Relaxed structures: TlGaSeTe

Hydrostatic pressure was applied to TlGaSeTe. The atoms and the lattice relaxed at each pressure.

TlGaSeTe (P4mm), unstable to distortion according to a learned potential, relaxed in PBEsol (VASP):
{"group": "P4mm", "cell": {"a": 3.413, "c": 8.701}, "sites": [["Ga", "1a", 0, 0, 0.56], ["Se", "1b", 0.5, 0.5, 0.6948], ["Te", "1b", 0.5, 0.5, 0.2706], ["Tl", "1a", 0, 0, 0.9746]]}

TlGaSeTe (P4mm), at 2 GPa, relaxed in PBEsol (VASP) (doubtful):
{"group": "P4mm", "cell": {"a": 3.412, "c": 8.239}, "sites": [["Ga", "1a", 0, 0, 0.5521], ["Se", "1b", 0.5, 0.5, 0.6994], ["Te", "1b", 0.5, 0.5, 0.2735], ["Tl", "1a", 0, 0, 0.9749]]}

TlGaSeTe (P4mm), at 4 GPa, relaxed in PBEsol (VASP) (doubtful):
{"group": "P4mm", "cell": {"a": 3.42, "c": 7.819}, "sites": [["Ga", "1a", 0, 0, 0.5435], ["Se", "1b", 0.5, 0.5, 0.7058], ["Te", "1b", 0.5, 0.5, 0.2739], ["Tl", "1a", 0, 0, 0.9768]]}

TlGaSeTe (P4mm), at 6 GPa, relaxed in PBEsol (VASP):
{"group": "P4mm", "cell": {"a": 3.404, "c": 7.628}, "sites": [["Ga", "1a", 0, 0, 0.5394], ["Se", "1b", 0.5, 0.5, 0.7086], ["Te", "1b", 0.5, 0.5, 0.2741], ["Tl", "1a", 0, 0, 0.9778]]}

TlGaSeTe (P4mm), at 8 GPa, relaxed in PBEsol (VASP):
{"group": "P4mm", "cell": {"a": 3.382, "c": 7.524}, "sites": [["Ga", "1a", 0, 0, 0.5372], ["Se", "1b", 0.5, 0.5, 0.7102], ["Te", "1b", 0.5, 0.5, 0.2743], ["Tl", "1a", 0, 0, 0.9783]]}
